Relaxed structures: SnSi4C5

In SnSi4C5, one C atom in 15 (site 4 of 5) was replaced by B, N or P. All runs used one cell of 30 atoms, in which the atoms and the lattice relaxed.

B substituting for C (site 4 of 5) in SnSi4C5 (P3m1), 1 in 15, spin-polarized, relaxed in PBE (VASP):
{"group": "P31m", "cell": {"a": 5.537, "c": 13.238}, "sites": [["B", "1a", 0, 0, 0.4336], ["C", "1a", 0, 0, 0.0506], ["C", "2b", "1/3", "2/3", 0.0491], ["C", "2b", "1/3", "2/3", 0.4305], ["C", "3c", 0, 0.3358, 0.6735], ["C", "3c", 0, 0.6635, 0.24], ["C", "3c", 0, 0.6675, 0.86], ["Si", "1a", 0, 0, 0.196], ["Si", "2b", "1/3", "2/3", 0.1937], ["Si", "3c", 0, 0.3346, 0.8141], ["Si", "3c", 0, 0.6614, 0.3853], ["Si", "3c", 0, 0.6673, 0.0042], ["Sn", "1a", 0, 0, 0.599], ["Sn", "2b", "1/3", "2/3", 0.5965]]}

N substituting for C (site 4 of 5) in SnSi4C5 (P3m1), 1 in 15, spin-polarized, relaxed in PBE (VASP):
{"group": "P31m", "cell": {"a": 5.512, "c": 13.239}, "sites": [["C", "1a", 0, 0, 0.0501], ["C", "2b", "1/3", "2/3", 0.05], ["C", "2b", "1/3", "2/3", 0.4314], ["C", "3c", 0, 0.3377, 0.6737], ["C", "3c", 0, 0.6667, 0.2413], ["C", "3c", 0, 0.6673, 0.86], ["N", "1a", 0, 0, 0.4211], ["Si", "1a", 0, 0, 0.1935], ["Si", "2b", "1/3", "2/3", 0.1935], ["Si", "3c", 0, 0.334, 0.8134], ["Si", "3c", 0, 0.6666, 0.3843], ["Si", "3c", 0, 0.667, 0.003], ["Sn", "1a", 0, 0, 0.6071], ["Sn", "2b", "1/3", "2/3", 0.6005]]}

P substituting for C (site 4 of 5) in SnSi4C5 (P3m1), 1 in 15, relaxed in PBE (VASP):
{"group": "P31m", "cell": {"a": 5.604, "c": 13.317}, "sites": [["C", "1a", 0, 0, 0.0507], ["C", "2b", "1/3", "2/3", 0.0472], ["C", "2b", "1/3", "2/3", 0.4299], ["C", "3c", 0, 0.3449, 0.6753], ["C", "3c", 0, 0.6605, 0.2376], ["C", "3c", 0, 0.6693, 0.8601], ["P", "1a", 0, 0, 0.4369], ["Si", "1a", 0, 0, 0.1944], ["Si", "2b", "1/3", "2/3", 0.1893], ["Si", "3c", 0, 0.3385, 0.8153], ["Si", "3c", 0, 0.6262, 0.3789], ["Si", "3c", 0, 0.6682, 0.0026], ["Sn", "1a", 0, 0, 0.6239], ["Sn", "2b", "1/3", "2/3", 0.6009]]}
